Relaxed structures: Sr2TiSnO6

Films of Sr2TiSnO6 with (100) faces were cut to different thicknesses. Each has the bulk's composition, and bare surfaces. Indices refer to the conventional cell of the ordered crystal (P4/mbm). The in-plane lattice was held at the bulk's, and all atoms relaxed.

Sr2TiSnO6 (P4/mbm), relaxed in r2SCAN (VASP):
{"group": "P4/mbm", "cell": {"a": 5.604, "c": 8.04}, "sites": [["O", "4e", 0, 0, 0.2581], ["O", "4g", 0.1919, 0.3081, 0], ["O", "4h", 0.2383, 0.7383, 0.5], ["Sn", "2a", 0, 0, 0], ["Sr", "4f", 0, 0.5, 0.2628], ["Ti", "2b", 0, 0, 0.5]]}

The (100) surface of Sr2TiSnO6 (P4/mbm), 5.7 Å film, relaxed in r2SCAN (VASP):
20
Lattice="5.6042 0 0 0 8.04 0 0 0 18.4945" pbc="T T F"
O 1.549 0 6.748
O 4.151 4.02 6.949
Sr 2.771 2.039 7.536
Sr 2.771 6.001 7.536
Sn 0.164 0 8.103
O 0.028 2.064 8.203
Ti 5.384 4.02 8.226
O 0.028 5.976 8.203
O 3.801 0 8.517
O 1.752 4.02 8.614
O 4.554 4.02 9.881
O 0.999 0 9.978
O 2.83 2.064 10.292
Ti 2.582 4.02 10.269
O 2.83 5.976 10.292
Sn 2.966 0 10.391
Sr 5.573 2.039 10.959
Sr 5.573 6.001 10.959
O 1.348 4.02 11.545
O 4.352 0 11.746

The (100) surface of Sr2TiSnO6 (P4/mbm), 5.7 Å film, relaxed in PBE (VASP):
20
Lattice="5.6515 0 0 0 8.1177 0 0 0 18.4945" pbc="T T F"
O 1.572 0 6.725
O 4.176 4.059 6.943
Sr 2.791 2.064 7.537
Sr 2.791 6.054 7.537
Sn 0.17 0 8.087
O 0.035 2.092 8.19
Ti 5.422 4.059 8.219
O 0.035 6.026 8.19
O 3.83 0 8.498
O 1.765 4.059 8.615
O 4.591 4.059 9.879
O 1.005 0 9.997
O 2.861 2.092 10.305
Ti 2.596 4.059 10.276
O 2.861 6.026 10.305
Sn 2.996 0 10.408
Sr 5.617 2.064 10.958
Sr 5.617 6.054 10.958
O 1.35 4.059 11.552
O 4.398 0 11.77

The (100) surface of Sr2TiSnO6 (P4/mbm), 8.5 Å film, relaxed in r2SCAN (VASP):
30
Lattice="5.6042 0 0 0 8.04 0 0 0 21.3203" pbc="T T F"
O 1.652 0 6.732
O 3.922 4.02 6.884
Sr 2.694 2.044 7.773
Sr 2.694 5.996 7.773
Sn 0.1 0 7.891
O 0.018 2.096 7.905
O 0.018 5.944 7.905
Ti 5.313 4.02 7.965
O 3.877 0 8.784
O 1.65 4.02 9.048
O 4.414 4.02 9.56
O 1.068 0 9.665
Sn 2.8 0 10.66
O 2.8 2.043 10.66
Sr 5.602 2.095 10.66
Ti 2.8 4.02 10.66
Sr 5.602 5.945 10.66
O 2.8 5.997 10.66
O 4.533 0 11.655
O 1.187 4.02 11.76
O 3.95 4.02 12.272
O 1.723 0 12.537
Sn 5.501 0 13.429
O 5.583 2.096 13.416
Ti 0.288 4.02 13.355
O 5.583 5.944 13.416
Sr 2.907 2.044 13.548
Sr 2.907 5.996 13.548
O 1.679 4.02 14.436
O 3.949 0 14.589

The (100) surface of Sr2TiSnO6 (P4/mbm), 8.5 Å film, relaxed in PBE (VASP):
30
Lattice="5.6515 0 0 0 8.1177 0 0 0 21.3203" pbc="T T F"
O 1.651 0 6.683
O 3.938 4.059 6.863
Sr 2.695 2.07 7.74
Sr 2.695 6.047 7.74
Sn 0.097 0 7.862
O 0.035 2.135 7.88
Ti 5.338 4.059 7.943
O 0.035 5.982 7.88
O 3.888 0 8.723
O 1.688 4.059 9.043
O 4.46 4.059 9.556
O 1.06 0 9.672
Sn 2.824 0 10.66
O 2.824 2.061 10.66
Sr 5.65 2.127 10.66
Ti 2.824 4.059 10.66
Sr 5.65 5.991 10.66
O 2.824 6.056 10.66
O 4.588 0 11.648
O 1.188 4.059 11.764
O 3.96 4.059 12.277
O 1.76 0 12.597
O 5.613 2.135 13.44
Ti 0.31 4.059 13.377
O 5.613 5.982 13.44
Sn 5.551 0 13.458
Sr 2.953 2.07 13.581
Sr 2.953 6.047 13.581
O 1.71 4.059 14.457
O 3.997 0 14.637

The (100) surface of Sr2TiSnO6 (P4/mbm), 11.3 Å film, relaxed in r2SCAN (VASP):
40
Lattice="5.6042 0 0 0 8.04 0 0 0 24.146" pbc="T T F"
O 1.669 0 6.718
O 3.885 4.02 6.896
Sr 2.703 2.024 7.765
Sr 2.703 6.016 7.765
Sn 0.132 0 7.9
O 0.039 2.105 7.897
O 0.039 5.935 7.897
Ti 5.282 4.02 7.967
O 3.909 0 8.778
O 1.647 4.02 9.069
O 4.43 4.02 9.566
O 1.119 0 9.651
O 2.869 2.054 10.644
Ti 2.701 4.02 10.603
O 2.869 5.986 10.644
Sn 2.868 0 10.652
Sr 0.017 2.11 10.717
Sr 0.017 5.93 10.717
O 4.581 0 11.731
O 1.318 4.02 11.874
O 4.12 4.02 12.272
O 1.779 0 12.415
Sr 2.819 2.11 13.429
Sr 2.819 5.93 13.429
Sn 0.066 0 13.494
O 0.066 2.054 13.502
Ti 5.503 4.02 13.543
O 0.066 5.986 13.502
O 3.921 0 14.495
O 1.628 4.02 14.58
O 4.449 4.02 15.077
O 1.107 0 15.368
Sn 2.934 0 16.246
O 2.842 2.105 16.25
Ti 2.48 4.02 16.179
O 2.842 5.935 16.25
Sr 5.505 2.024 16.381
Sr 5.505 6.016 16.381
O 1.083 4.02 17.25
O 4.471 0 17.428

The (100) surface of Sr2TiSnO6 (P4/mbm), 11.3 Å film, relaxed in PBE (VASP):
40
Lattice="5.6515 0 0 0 8.1177 0 0 0 24.146" pbc="T T F"
O 1.666 0 6.646
O 3.899 4.059 6.861
Sr 2.708 2.045 7.704
Sr 2.708 6.072 7.704
O 0.06 2.146 7.848
O 0.06 5.972 7.848
Sn 0.13 0 7.854
Ti 5.31 4.059 7.928
O 3.918 0 8.695
O 1.689 4.059 9.035
O 1.112 0 9.638
O 4.489 4.059 9.551
Sn 2.891 0 10.635
O 2.906 2.076 10.625
Ti 2.717 4.059 10.571
O 2.906 6.042 10.625
Sr 0.014 2.14 10.711
Sr 0.014 5.978 10.711
O 4.637 0 11.706
O 1.345 4.059 11.85
O 4.171 4.059 12.296
O 1.811 0 12.44
Sr 2.839 2.14 13.435
Sr 2.839 5.978 13.435
Sn 0.065 0 13.511
O 0.08 2.076 13.521
O 0.08 6.042 13.521
Ti 5.542 4.059 13.575
O 3.937 0 14.508
O 1.663 4.059 14.595
O 4.515 4.059 15.111
O 1.092 0 15.451
Ti 2.485 4.059 16.218
Sn 2.955 0 16.292
O 2.886 2.146 16.298
O 2.886 5.972 16.298
Sr 5.534 2.045 16.442
Sr 5.534 6.072 16.442
O 1.073 4.059 17.285
O 4.492 0 17.5
